Relaxed structures: Sn2Ge3Si3

The amount of Al in strained Sn2Ge3Si3 was varied, by putting it in place of one Ge atom (next to 3 Si and 1 Sn) in cells of 32 and 16 atoms. In each cell the atoms and the lattice normal to the strained plane relaxed.

Sn2Ge3Si3 (P3m1), under -1.5% of biaxial strain in the (0001) plane (on the ordered crystal's own axes), relaxed in PBEsol (GPAW):
{"group": "P3m1", "cell": {"a": 4.033, "c": 13.549}, "sites": [["Ge", "1a", 0, 0, 0.3908], ["Ge", "1a", 0, 0, 0.9252], ["Ge", "1c", "2/3", "1/3", 0.1565], ["Si", "1a", 0, 0, 0.1013], ["Si", "1b", "1/3", "2/3", 0.6575], ["Si", "1c", "2/3", "1/3", 0.3358], ["Sn", "1a", 0, 0, 0.5854], ["Sn", "1b", "1/3", "2/3", 0.8475]]}

Sn2Ge3Si3 (P3m1), under -1.5% of biaxial strain in the (0001) plane (on the ordered crystal's own axes), relaxed in AM05 (VASP):
{"group": "P3m1", "cell": {"a": 4.033, "c": 13.605}, "sites": [["Ge", "1a", 0, 0, 0.3905], ["Ge", "1a", 0, 0, 0.9258], ["Ge", "1c", "2/3", "1/3", 0.1566], ["Si", "1a", 0, 0, 0.1012], ["Si", "1b", "1/3", "2/3", 0.6578], ["Si", "1c", "2/3", "1/3", 0.3354], ["Sn", "1a", 0, 0, 0.5851], ["Sn", "1b", "1/3", "2/3", 0.8478]]}

Sn2Ge3Si3 (P3m1), under -1.5% of biaxial strain in the (0001) plane (on the ordered crystal's own axes), relaxed in r2SCAN (VASP):
{"group": "P3m1", "cell": {"a": 4.033, "c": 13.595}, "sites": [["Ge", "1a", 0, 0, 0.3909], ["Ge", "1a", 0, 0, 0.9253], ["Ge", "1c", "2/3", "1/3", 0.1563], ["Si", "1a", 0, 0, 0.1003], ["Si", "1b", "1/3", "2/3", 0.6579], ["Si", "1c", "2/3", "1/3", 0.3352], ["Sn", "1a", 0, 0, 0.5855], ["Sn", "1b", "1/3", "2/3", 0.8486]]}

Sn2Ge3Si3 (P3m1), under -1.5% of biaxial strain in the (0001) plane (on the ordered crystal's own axes), relaxed in LDA (CP2K):
{"group": "P3m1", "cell": {"a": 4.033, "c": 13.285}, "sites": [["Ge", "1a", 0, 0, 0.3915], ["Ge", "1a", 0, 0, 0.923], ["Ge", "1c", "2/3", "1/3", 0.1555], ["Si", "1a", 0, 0, 0.1003], ["Si", "1b", "1/3", "2/3", 0.6568], ["Si", "1c", "2/3", "1/3", 0.3365], ["Sn", "1a", 0, 0, 0.5872], ["Sn", "1b", "1/3", "2/3", 0.8492]]}

Al substituting for Ge (next to 3 Si and 1 Sn) in Sn2Ge3Si3 (P3m1), under -1.5% of biaxial strain in the (0001) plane (on the ordered crystal's own axes), 8.33% Al, relaxed in PBEsol (GPAW):
{"group": "P3m1", "cell": {"a": 8.066, "c": 13.613}, "sites": [["Al", "1a", 0, 0, 0.3897], ["Ge", "1a", 0, 0, 0.9267], ["Ge", "1b", "1/3", "2/3", 0.1576], ["Ge", "3d", 0.3352, 0.1676, 0.1584], ["Ge", "3d", 0.5003, 0.0005, 0.9262], ["Ge", "3d", 0.5017, 0.0034, 0.3895], ["Si", "1a", 0, 0, 0.1021], ["Si", "1b", "1/3", "2/3", 0.3369], ["Si", "1c", "2/3", "1/3", 0.6563], ["Si", "3d", 0.1656, 0.3313, 0.6585], ["Si", "3d", 0.3331, 0.1666, 0.3366], ["Si", "3d", 0.5003, 0.0006, 0.1008], ["Sn", "1a", 0, 0, 0.583], ["Sn", "1c", "2/3", "1/3", 0.8455], ["Sn", "3d", 0.0017, 0.5008, 0.5841], ["Sn", "3d", 0.1671, 0.3342, 0.8467]]}

Al substituting for Ge (next to 3 Si and 1 Sn) in Sn2Ge3Si3 (P3m1), under -1.5% of biaxial strain in the (0001) plane (on the ordered crystal's own axes), 8.33% Al, relaxed in AM05 (VASP):
{"group": "P3m1", "cell": {"a": 8.066, "c": 13.668}, "sites": [["Al", "1a", 0, 0, 0.3889], ["Ge", "1a", 0, 0, 0.9274], ["Ge", "1b", "1/3", "2/3", 0.1577], ["Ge", "3d", 0.3352, 0.1676, 0.1586], ["Ge", "3d", 0.5002, 0.0005, 0.9268], ["Ge", "3d", 0.5017, 0.0034, 0.3891], ["Si", "1a", 0, 0, 0.1023], ["Si", "1b", "1/3", "2/3", 0.3365], ["Si", "1c", "2/3", "1/3", 0.6565], ["Si", "3d", 0.1656, 0.3311, 0.6587], ["Si", "3d", 0.3332, 0.1666, 0.3362], ["Si", "3d", 0.5003, 0.0006, 0.1009], ["Sn", "1a", 0, 0, 0.5823], ["Sn", "1c", "2/3", "1/3", 0.8457], ["Sn", "3d", 0.0018, 0.5009, 0.5837], ["Sn", "3d", 0.1671, 0.3341, 0.8468]]}

Al substituting for Ge (next to 3 Si and 1 Sn) in Sn2Ge3Si3 (P3m1), under -1.5% of biaxial strain in the (0001) plane (on the ordered crystal's own axes), 8.33% Al, relaxed in r2SCAN (VASP):
{"group": "P3m1", "cell": {"a": 8.066, "c": 13.669}, "sites": [["Al", "1a", 0, 0, 0.3891], ["Ge", "1a", 0, 0, 0.9272], ["Ge", "1b", "1/3", "2/3", 0.1575], ["Ge", "3d", 0.3352, 0.1676, 0.1583], ["Ge", "3d", 0.5002, 0.0004, 0.9268], ["Ge", "3d", 0.5017, 0.0034, 0.3892], ["Si", "1a", 0, 0, 0.1016], ["Si", "1b", "1/3", "2/3", 0.3362], ["Si", "1c", "2/3", "1/3", 0.657], ["Si", "3d", 0.1657, 0.3314, 0.659], ["Si", "3d", 0.3333, 0.1667, 0.3358], ["Si", "3d", 0.5003, 0.0006, 0.1005], ["Sn", "1a", 0, 0, 0.5827], ["Sn", "1c", "2/3", "1/3", 0.8465], ["Sn", "3d", 0.0015, 0.5008, 0.5838], ["Sn", "3d", 0.1671, 0.3341, 0.8474]]}

Al substituting for Ge (next to 3 Si and 1 Sn) in Sn2Ge3Si3 (P3m1), under -1.5% of biaxial strain in the (0001) plane (on the ordered crystal's own axes), 8.33% Al, relaxed in LDA (CP2K):
{"group": "P3m1", "cell": {"a": 8.066, "c": 13.352}, "sites": [["Al", "1a", 0, 0, 0.3899], ["Ge", "1a", 0, 0, 0.9248], ["Ge", "1b", "1/3", "2/3", 0.1567], ["Ge", "3d", 0.3354, 0.1677, 0.1575], ["Ge", "3d", 0.5002, 0.0003, 0.9243], ["Ge", "3d", 0.5018, 0.0036, 0.3898], ["Si", "1a", 0, 0, 0.1015], ["Si", "1b", "1/3", "2/3", 0.3374], ["Si", "1c", "2/3", "1/3", 0.6558], ["Si", "3d", 0.1657, 0.3314, 0.6578], ["Si", "3d", 0.3336, 0.1668, 0.3373], ["Si", "3d", 0.5003, 0.0005, 0.1003], ["Sn", "1a", 0, 0, 0.5845], ["Sn", "1c", "2/3", "1/3", 0.8472], ["Sn", "3d", 0.0014, 0.5007, 0.5857], ["Sn", "3d", 0.1671, 0.3341, 0.848]]}

Al substituting for Ge (next to 3 Si and 1 Sn) in Sn2Ge3Si3 (P3m1), under -1.5% of biaxial strain in the (0001) plane (on the ordered crystal's own axes), 16.7% Al, relaxed in PBEsol (GPAW):
16
Lattice="-2.0166 3.4928 0 -2.0166 -3.4928 0 0 0 27.4326" pbc="T T T"
Si 0 0 1.326
Ge -2.017 1.164 2.121
Si -2.017 1.164 4.522
Al 0 0 5.322
Sn 0 0 8.017
Si -2.017 -1.164 9.099
Sn -2.017 -1.164 11.656
Ge 0 0 12.76
Si 0 0 15.142
Ge -2.017 1.164 15.911
Si -2.017 1.164 18.344
Ge 0 0 19.105
Sn 0 0 21.741
Si -2.017 -1.164 22.72
Sn -2.017 -1.164 25.298
Ge 0 0 26.376

Al substituting for Ge (next to 3 Si and 1 Sn) in Sn2Ge3Si3 (P3m1), under -1.5% of biaxial strain in the (0001) plane (on the ordered crystal's own axes), 16.7% Al, relaxed in AM05 (VASP):
16
Lattice="-2.0166 3.4928 0 -2.0166 -3.4928 0 0 0 27.5415" pbc="T T T"
Si 0 0 1.335
Ge -2.017 1.164 2.134
Si -2.017 1.164 4.535
Al 0 0 5.332
Sn 0 0 8.039
Si -2.017 -1.164 9.136
Sn -2.017 -1.164 11.702
Ge 0 0 12.818
Si 0 0 15.202
Ge -2.017 1.164 15.975
Si -2.017 1.164 18.411
Ge 0 0 19.176
Sn 0 0 21.824
Si -2.017 -1.164 22.816
Sn -2.017 -1.164 25.404
Ge 0 0 26.493

Al substituting for Ge (next to 3 Si and 1 Sn) in Sn2Ge3Si3 (P3m1), under -1.5% of biaxial strain in the (0001) plane (on the ordered crystal's own axes), 16.7% Al, relaxed in r2SCAN (VASP):
16
Lattice="-2.0166 3.4928 0 -2.0166 -3.4928 0 0 0 27.5429" pbc="T T T"
Si 0 0 1.324
Ge -2.017 1.164 2.123
Si -2.017 1.164 4.522
Al 0 0 5.332
Sn 0 0 8.045
Si -2.017 -1.164 9.149
Sn -2.017 -1.164 11.717
Ge 0 0 12.823
Si 0 0 15.2
Ge -2.017 1.164 15.978
Si -2.017 1.164 18.411
Ge 0 0 19.18
Sn 0 0 21.827
Si -2.017 -1.164 22.818
Sn -2.017 -1.164 25.409
Ge 0 0 26.488

Al substituting for Ge (next to 3 Si and 1 Sn) in Sn2Ge3Si3 (P3m1), under -1.5% of biaxial strain in the (0001) plane (on the ordered crystal's own axes), 16.7% Al, relaxed in LDA (CP2K):
16
Lattice="-2.0166 3.4928 0 -2.0166 -3.4928 0 0 0 26.9082" pbc="T T T"
Si 0 0 1.289
Ge -2.017 1.164 2.063
Si -2.017 1.164 4.44
Al 0 0 5.22
Sn 0 0 7.884
Si -2.017 -1.164 8.922
Sn -2.017 -1.164 11.455
Ge 0 0 12.499
Si 0 0 14.852
Ge -2.017 1.164 15.6
Si -2.017 1.164 18.005
Ge 0 0 18.744
Sn 0 0 21.346
Si -2.017 -1.164 22.275
Sn -2.017 -1.164 24.831
Ge 0 0 25.841
